Relaxed structures: HfNbAlC

The amount of Sc in HfNbAlC was varied, by putting it in place of one Hf atom in cells of 32 and 16 atoms. In each cell the atoms and the lattice relaxed.

Sc substituting for Hf in HfNbAlC (P-3m1), 12.5% Sc, relaxed in r2SCAN (VASP):
{"group": "P3m1", "cell": {"a": 6.364, "c": 14.171}, "sites": [["Al", "1a", 0, 0, 0.2566], ["Al", "1b", "1/3", "2/3", 0.7433], ["Al", "3d", 0.3358, 0.1679, 0.7424], ["Al", "3d", 0.5002, 0.0004, 0.2567], ["C", "1c", "2/3", "1/3", 0.0002], ["C", "1c", "2/3", "1/3", 0.4997], ["C", "3d", 0.1666, 0.3332, 0.4998], ["C", "3d", 0.1682, 0.3364, 0.001], ["Hf", "1b", "1/3", "2/3", 0.0915], ["Hf", "3d", 0.0009, 0.5004, 0.9112], ["Hf", "3d", 0.3317, 0.1658, 0.0897], ["Nb", "1a", 0, 0, 0.5855], ["Nb", "1b", "1/3", "2/3", 0.4139], ["Nb", "3d", 0.3333, 0.1666, 0.4141], ["Nb", "3d", 0.5, 0, 0.5853], ["Sc", "1a", 0, 0, 0.9086]]}

Sc substituting for Hf in HfNbAlC (P-3m1), 12.5% Sc, relaxed in PBE (GPAW):
{"group": "P3m1", "cell": {"a": 6.395, "c": 14.181}, "sites": [["Al", "1a", 0, 0, 0.2577], ["Al", "1b", "1/3", "2/3", 0.7423], ["Al", "3d", 0.3347, 0.1674, 0.7417], ["Al", "3d", 0.5006, 0.0012, 0.2577], ["C", "1c", "2/3", "1/3", 0.0002], ["C", "1c", "2/3", "1/3", 0.4998], ["C", "3d", 0.1666, 0.3333, 0.4998], ["C", "3d", 0.1677, 0.3353, 0.0006], ["Hf", "1b", "1/3", "2/3", 0.0919], ["Hf", "3d", 0.0008, 0.5004, 0.9104], ["Hf", "3d", 0.3319, 0.1659, 0.0902], ["Nb", "1a", 0, 0, 0.5844], ["Nb", "1b", "1/3", "2/3", 0.4149], ["Nb", "3d", 0.3333, 0.1666, 0.4152], ["Nb", "3d", 0.5, 0, 0.5843], ["Sc", "1a", 0, 0, 0.9091]]}

Sc substituting for Hf in HfNbAlC (P-3m1), 25% Sc, relaxed in r2SCAN (VASP):
16
Lattice="3.185 0 0 -1.5925 2.7583 0 0 0 28.3908" pbc="T T T"
Hf 0 1.839 1.258
Al 1.593 0.919 3.614
Nb 0 1.839 5.832
C 0 0 7.053
Nb 1.593 0.919 8.261
Al 0 1.839 10.501
Sc 1.593 0.919 12.943
C 0 0 14.287
Hf 0 1.839 15.499
Al 1.593 0.919 17.882
Nb 0 1.839 20.106
C 0 0 21.318
Nb 1.593 0.919 22.532
Al 0 1.839 24.751
Hf 1.593 0.919 27.107
C 0 0 28.377

Sc substituting for Hf in HfNbAlC (P-3m1), 25% Sc, relaxed in PBE (GPAW):
16
Lattice="3.1989 0 0 -1.5995 2.7703 0 0 0 28.4213" pbc="T T T"
Hf 0 1.847 1.271
Al 1.599 0.923 3.637
Nb 0 1.847 5.862
C 0 0 7.067
Nb 1.599 0.923 8.26
Al 0 1.847 10.513
Sc 1.599 0.923 12.961
C 0 0 14.28
Hf 0 1.847 15.515
Al 1.599 0.923 17.905
Nb 0 1.847 20.138
C 0 0 21.335
Nb 1.599 0.923 22.536
Al 0 1.847 24.762
Hf 1.599 0.923 27.128
C 0 0 28.41
